Relaxed structures: WO3

In WO3, one W atom in 8 (site 2 of 2) was replaced by As, Sr or La. All runs used one cell of 32 atoms, in which the atoms and the lattice relaxed.

As substituting for W (site 2 of 2) in WO3 (P21/c), 1 in 8, spin-polarized, relaxed in r2SCAN:
32
Lattice="0.0316 7.4391 0.0354 0.0909 0.0358 7.4704 7.4145 0.0318 -0.0266" pbc="T T T"
O 1.867 0.021 0.016
O 5.555 0.357 -0.006
O 1.513 3.771 0.035
O 3.702 3.739 1.484
O 5.629 5.631 1.517
W 5.496 3.834 1.613
O 0.041 0.036 1.876
O 1.866 1.842 1.864
O 1.866 5.628 1.918
O 3.71 7.446 1.901
As 1.891 7.45 1.869
W 5.566 0.124 2.007
W 1.779 3.728 2.041
O 5.538 1.923 2.186
O 7.397 3.755 2.215
O 1.874 0.04 3.692
O 5.256 4.049 3.693
O 2.244 3.705 3.776
O 5.611 7.119 3.785
O 5.964 1.866 5.211
W 5.785 3.633 5.342
O 0.098 4.084 5.278
O 3.802 0.387 5.542
W 2 0.183 5.56
O 1.566 1.935 5.587
O 2.318 5.632 5.633
O 0.115 7.095 5.676
W 2.092 3.858 5.782
W 5.736 7.3 5.786
O 3.821 3.401 5.933
O 5.341 5.57 5.968
O 6.015 3.459 7.409

As substituting for W (site 2 of 2) in WO3 (P21/c), 1 in 8, spin-polarized, relaxed in PBEsol:
32
Lattice="0.0237 7.4638 0.0271 0.0825 0.0276 7.481 7.439 0.024 -0.0352" pbc="T T T"
O 1.862 0.032 0.015
O 5.58 0.315 -0.011
O 1.545 3.763 0.029
O 3.709 3.74 1.511
O 5.622 5.644 1.538
W 5.518 3.834 1.627
O 0.035 0.024 1.887
O 1.86 1.851 1.879
O 1.872 5.64 1.9
As 1.887 7.475 1.874
O 3.716 7.479 1.887
W 5.582 0.111 1.982
W 1.79 3.741 2.017
O 5.568 1.923 2.145
O 7.417 3.77 2.171
O 1.886 0.025 3.703
O 5.297 4.026 3.682
O 2.216 3.733 3.776
O 5.613 7.168 3.776
O 5.95 1.855 5.244
O 0.094 4.061 5.307
W 5.79 3.633 5.359
W 1.987 0.16 5.581
O 3.807 0.346 5.565
O 1.598 1.934 5.585
O 2.277 5.646 5.647
O 0.099 7.144 5.665
W 2.082 3.853 5.763
W 5.727 7.319 5.757
O 3.828 3.433 5.902
O 5.37 5.571 5.926
O 5.993 3.484 7.406

Sr substituting for W (site 2 of 2) in WO3 (P21/c), 1 in 8, spin-polarized, relaxed in r2SCAN:
32
Lattice="-0.0931 7.5173 -0.0726 0.4226 -0.0748 7.4162 7.9744 -0.0916 0.2929" pbc="T T T"
O 1.933 3.984 0.072
O 5.559 3.664 0.322
O 2.801 2.458 1.398
O 4.78 6.548 1.373
Sr 2.61 0.037 1.453
O 0.141 0.526 1.969
O 7.87 3.294 2.008
O 6.555 5.6 2.006
W 6.414 0.187 2.14
W 1.58 3.775 2.078
W 5.795 3.856 2.14
O 5.682 1.849 2.277
O 1.664 5.49 2.265
O 4.208 4.265 2.629
O 1.86 3.218 3.819
O 2.755 0.128 3.86
O 5.731 7.322 3.87
O 6.403 3.773 4.02
O 8.013 7.362 5.127
W 1.832 0.01 5.341
O 2.262 5.458 5.268
O 4.167 3.478 5.54
W 2.438 3.681 5.672
W 5.862 7.308 5.725
O 6.284 1.75 5.765
W 6.461 3.556 5.83
O 6.066 5.517 5.931
O 1.995 1.709 5.997
O 8.173 3.688 6.106
O 4.283 -0.04 6.241
O 1.595 6.641 6.984
O 6.718 0.066 7.644

Sr substituting for W (site 2 of 2) in WO3 (P21/c), 1 in 8, spin-polarized, relaxed in PBEsol:
32
Lattice="-0.0258 7.6334 -0.0517 0.228 -0.0518 7.6468 7.7982 -0.0248 0.1031" pbc="T T T"
O 1.791 4.013 0.049
O 6.118 0.094 0.09
O 5.693 3.789 0.136
O 2.454 2.42 1.224
O 4.643 6.798 1.256
Sr 2.425 0.078 1.621
W 5.665 3.891 1.948
O 6.256 5.684 2.039
O 5.519 1.885 2.08
O 7.694 3.463 2.119
W 6.135 0.171 2.195
O 7.855 0.366 2.19
W 1.651 3.834 2.186
O 3.96 4.16 2.228
O 1.677 5.569 2.181
O 1.95 3.42 3.945
O 5.65 7.58 3.893
O 2.54 0.021 3.978
O 5.944 3.794 3.974
O 7.828 -0.038 5.388
O 2.07 5.581 5.54
W 1.791 0.064 5.568
O 6.001 1.887 5.844
O 4.006 3.666 5.842
W 6.131 3.9 5.764
W 5.788 0.087 5.929
W 2.234 3.767 5.895
O 7.895 3.815 5.901
O 5.902 5.709 5.878
O 4.043 0.065 6.122
O 1.916 1.827 6.053
O 1.789 6.806 7.173

La substituting for W (site 2 of 2) in WO3 (P21/c), 1 in 8, spin-polarized, relaxed in r2SCAN (doubtful):
32
Lattice="-0.066 7.577 -0.0907 0.2567 -0.0923 7.6166 7.892 -0.0647 0.1313" pbc="T T T"
O 1.824 4.105 -0.013
O 5.688 3.674 0.144
O 4.769 6.667 1.149
O 2.562 2.248 1.467
La 2.564 -0.015 1.564
O 6.439 5.56 1.92
O 7.852 3.331 1.995
W 6.305 0.066 2.148
O 0.133 0.342 2.056
O 5.644 1.775 2.067
W 1.704 3.705 2.127
W 5.798 3.753 2.194
O 1.824 5.48 2.181
O 4.107 4.098 2.264
O 5.72 7.4 3.787
O 2.665 0.136 3.926
O 1.894 3.378 3.911
O 6.105 3.717 3.964
O 7.975 -0.107 5.251
O 2.107 5.57 5.346
W 1.808 0.052 5.479
O 6.126 1.816 5.719
O 4.031 3.621 5.782
O 5.942 5.594 5.835
W 5.904 0.021 5.866
W 1.793 3.759 5.89
O 7.933 3.744 5.988
W 5.771 3.782 5.978
O 4.193 0.03 6.149
O 1.925 1.793 6.052
O 1.754 6.826 7.076
O 6.553 0.001 7.653

La substituting for W (site 2 of 2) in WO3 (P21/c), 1 in 8, spin-polarized, relaxed in PBEsol:
32
Lattice="-0.0224 7.6771 -0.0662 0.1685 -0.0674 7.682 7.7779 -0.0218 0.0452" pbc="T T T"
O 1.763 4.092 -0.016
O 5.726 3.82 0.076
O 4.651 6.866 1.162
O 2.462 2.241 1.458
La 2.465 0.004 1.655
O 5.576 1.863 1.98
O 7.722 3.469 2.006
O 6.25 5.68 1.98
W 6.145 0.144 2.102
O 0.103 0.306 2.057
W 1.722 3.773 2.121
W 5.707 3.889 2.136
O 3.965 4.115 2.084
O 1.789 5.557 2.099
O 5.674 7.617 3.787
O 1.937 3.514 3.916
O 5.872 3.779 3.93
O 2.544 0.028 3.961
O 7.819 -0.017 5.363
O 1.99 5.651 5.469
W 1.814 0.087 5.587
O 5.93 1.893 5.771
O 3.924 3.766 5.849
O 7.782 3.774 5.842
O 5.864 5.719 5.796
W 5.794 0.093 5.851
W 1.782 3.849 5.912
O 4.047 0.023 6.037
O 1.941 1.851 6.018
W 5.699 3.919 5.967
O 1.837 6.978 7.204
O 6.334 0.009 7.658
